Relaxed structures: Fe6Co5Pd

In Fe6Co5Pd, one Co atom in 15 (site 3 of 3) was replaced by Mn, Ir or Au. All runs used one cell of 36 atoms, in which the atoms and the lattice relaxed.

Fe6Co5Pd (P-3m1), spin-polarized, relaxed in PBEsol:
{"group": "P-3m1", "cell": {"a": 4.007, "c": 9.875}, "sites": [["Co", "1a", 0, 0, 0], ["Co", "2d", "1/3", "2/3", 0.1629], ["Co", "2d", "1/3", "2/3", 0.6676], ["Fe", "2c", 0, 0, 0.2414], ["Fe", "2d", "1/3", "2/3", 0.4014], ["Fe", "2d", "1/3", "2/3", 0.9166], ["Pd", "1b", 0, 0, 0.5]]}

Fe6Co5Pd (P-3m1), spin-polarized, relaxed in r2SCAN:
{"group": "P-3m1", "cell": {"a": 4.064, "c": 9.975}, "sites": [["Co", "1a", 0, 0, 0], ["Co", "2d", "1/3", "2/3", 0.3322], ["Co", "2d", "1/3", "2/3", 0.8361], ["Fe", "2c", 0, 0, 0.2412], ["Fe", "2d", "1/3", "2/3", 0.0828], ["Fe", "2d", "1/3", "2/3", 0.5959], ["Pd", "1b", 0, 0, 0.5]]}

Mn substituting for Co (site 3 of 3) in Fe6Co5Pd (P-3m1), 1 in 15, spin-polarized, relaxed in PBEsol:
{"group": "P-31m", "cell": {"a": 6.948, "c": 9.856}, "sites": [["Co", "2c", "1/3", "2/3", 0], ["Co", "6k", 0, 0.3334, 0.1631], ["Co", "6k", 0, 0.3336, 0.6671], ["Fe", "2e", 0, 0, 0.2411], ["Fe", "4h", "1/3", "2/3", 0.2414], ["Fe", "6k", 0, 0.3331, 0.4016], ["Fe", "6k", 0, 0.3337, 0.9165], ["Mn", "1a", 0, 0, 0], ["Pd", "1b", 0, 0, 0.5], ["Pd", "2d", "1/3", "2/3", 0.5]]}

Mn substituting for Co (site 3 of 3) in Fe6Co5Pd (P-3m1), 1 in 15, spin-polarized, relaxed in r2SCAN:
{"group": "P-31m", "cell": {"a": 7.046, "c": 9.981}, "sites": [["Co", "2c", "1/3", "2/3", 0], ["Co", "6k", 0, 0.3329, 0.1641], ["Co", "6k", 0, 0.3337, 0.6673], ["Fe", "2e", 0, 0, 0.2435], ["Fe", "4h", "1/3", "2/3", 0.2413], ["Fe", "6k", 0, 0.3333, 0.4041], ["Fe", "6k", 0, 0.3364, 0.9161], ["Mn", "1a", 0, 0, 0], ["Pd", "1b", 0, 0, 0.5], ["Pd", "2d", "1/3", "2/3", 0.5]]}

Ir substituting for Co (site 3 of 3) in Fe6Co5Pd (P-3m1), 1 in 15, spin-polarized, relaxed in PBEsol:
{"group": "P-31m", "cell": {"a": 6.964, "c": 9.918}, "sites": [["Co", "2c", "1/3", "2/3", 0], ["Co", "6k", 0, 0.3307, 0.1634], ["Co", "6k", 0, 0.3343, 0.6664], ["Fe", "2e", 0, 0, 0.248], ["Fe", "4h", "1/3", "2/3", 0.2421], ["Fe", "6k", 0, 0.3335, 0.4013], ["Fe", "6k", 0, 0.3416, 0.9137], ["Ir", "1a", 0, 0, 0], ["Pd", "1b", 0, 0, 0.5], ["Pd", "2d", "1/3", "2/3", 0.5]]}

Ir substituting for Co (site 3 of 3) in Fe6Co5Pd (P-3m1), 1 in 15, spin-polarized, relaxed in r2SCAN:
{"group": "P-31m", "cell": {"a": 7.064, "c": 10.02}, "sites": [["Co", "2c", "1/3", "2/3", 0], ["Co", "6k", 0, 0.3321, 0.1647], ["Co", "6k", 0, 0.3341, 0.6669], ["Fe", "2e", 0, 0, 0.2477], ["Fe", "4h", "1/3", "2/3", 0.242], ["Fe", "6k", 0, 0.3336, 0.4043], ["Fe", "6k", 0, 0.3405, 0.9149], ["Ir", "1a", 0, 0, 0], ["Pd", "1b", 0, 0, 0.5], ["Pd", "2d", "1/3", "2/3", 0.5]]}

Au substituting for Co (site 3 of 3) in Fe6Co5Pd (P-3m1), 1 in 15, spin-polarized, relaxed in PBEsol:
{"group": "P-31m", "cell": {"a": 6.971, "c": 9.955}, "sites": [["Au", "1a", 0, 0, 0], ["Co", "2c", "1/3", "2/3", 0], ["Co", "6k", 0, 0.3283, 0.1633], ["Co", "6k", 0, 0.3349, 0.6657], ["Fe", "2e", 0, 0, 0.2518], ["Fe", "4h", "1/3", "2/3", 0.2424], ["Fe", "6k", 0, 0.3333, 0.4009], ["Fe", "6k", 0, 0.3467, 0.9117], ["Pd", "1b", 0, 0, 0.5], ["Pd", "2d", "1/3", "2/3", 0.5]]}

Au substituting for Co (site 3 of 3) in Fe6Co5Pd (P-3m1), 1 in 15, spin-polarized, relaxed in r2SCAN:
{"group": "P-31m", "cell": {"a": 7.076, "c": 10.051}, "sites": [["Au", "1a", 0, 0, 0], ["Co", "2c", "1/3", "2/3", 0], ["Co", "6k", 0, 0.3301, 0.1647], ["Co", "6k", 0, 0.3348, 0.6668], ["Fe", "2e", 0, 0, 0.2514], ["Fe", "4h", "1/3", "2/3", 0.2423], ["Fe", "6k", 0, 0.3331, 0.4044], ["Fe", "6k", 0, 0.3451, 0.9129], ["Pd", "1b", 0, 0, 0.5], ["Pd", "2d", "1/3", "2/3", 0.5]]}
